Crystal record: RbPdNiF5 (Imma)

The starting structure is that of CsPd2F5 (Imma), with the Pd on one of its sites replaced by Ni, and Cs replaced by Rb.

VASP relaxed the atoms and the lattice in PBE+U, with PBE PAW potentials (F, Ni_pv, Rb_sv, Pd), a 520 eV cutoff, Gaussian smearing of 0.05 eV, U = 6.2 eV on Ni d and 5×5×5 k-points along the computed cell's own vectors. r2SCAN was run once at that geometry, with no U, from the same starting spins. The spins are collinear and spin–orbit coupling is left out, so no moment has an orbital part. An atom's moment is the part within a sphere round it, so the atoms' moments needn't add up to the cell's. In a test, such moments on V to Ni lay typically 0.2 to 0.4 μB from measured ordered moments. In a test, a search of spin orders like the one below ended with antiparallel spins for three in four known antiferromagnets, and with parallel ones for seven in eight ferromagnets.

Computing times, on virtual CPUs of a shared server
Method | k-points | Work | Runs | Total CPU time
PBE+U (VASP) | 5×5×5 | 1 cell of 16 atoms, relaxed | 5 | 5.8 h
r2SCAN (VASP) | 5×5×5 | 1 cell of 16 atoms, fixed geometry | 1 | 3.1 h
A total includes any relaxation, mostly from another method's geometry, and further runs for band edges, spin states, other properties or references, whose cells and meshes can differ.

The PBE+U formation energy is against the pure elements, each relaxed by the same method but with no U on Ni. It includes the fitted corrections of Wang et al. (2021) that the Materials Project uses: −0.462 eV for each F and −2.541 eV for each Ni. In a test on known compounds, such values lay typically 0.05 eV per atom from measured enthalpies, and over 0.18 in one case of ten. It doesn't show whether the crystal is stable against other compounds.

Property | Method and value
Net spin moment of the 16-atom cell | PBE+U gives 0.00 μB, r2SCAN gives 0.00 μB
Formation energy | PBE+U gives −2.256 eV/atom
Volume | PBE+U gives 15.86 Å³ per atom

In PBE+U the state given has antiparallel spins that cancel, and a gap at the computed k-points. Its spins started with sizes of 3 μB on Ni. The crystal was first relaxed from a start with parallel spins, and one other pattern of signs was then tried at that geometry. That lay 4 meV per atom of Ni below the first state, so it was relaxed in its turn and is the one given. The first had parallel spins, with a net moment of 4.00 μB for this cell. So small a difference leaves the true order open. The relaxation kept the symmetry of the atoms and their starting spins. Any distortions of under 0.02 Å were then averaged out.

The crystal is orthorhombic (Imma). Its 16-atom cell in POSCAR format:
RbPdNiF5
1.0
-3.1654 3.7509 5.3423
3.1654 -3.7509 5.3423
3.1654 3.7509 -5.3423
F Ni Rb Pd
10 2 2 2
Direct
0.4425 0.1399 0.8202
0.5575 0.3777 0.6973
0.1804 0.8601 0.8027
0.8196 0.6223 0.6798
0.5575 0.8601 0.1798
0.4425 0.6223 0.3027
0.8207 0.5707 0.25
0.1793 0.4293 0.75
0.1804 0.3777 0.3202
0.8196 0.1399 0.1973
0.5 0.5 0
0 0.5 0.5
0.8573 0.1073 0.75
0.1427 0.8927 0.25
0.5 0.5 0.5
0.5 0 0

Spin moments in μB, in the same order of atoms:
PBE+U: 0.02 0.02 −0.02 −0.02 0.02 0.02 0.00 0.00 −0.02 −0.02 1.83 −1.83 0.00 0.00 0.00 0.00
r2SCAN: 0.03 0.03 −0.03 −0.03 0.03 0.03 0.00 0.00 −0.03 −0.03 1.74 −1.74 0.00 0.00 0.00 0.00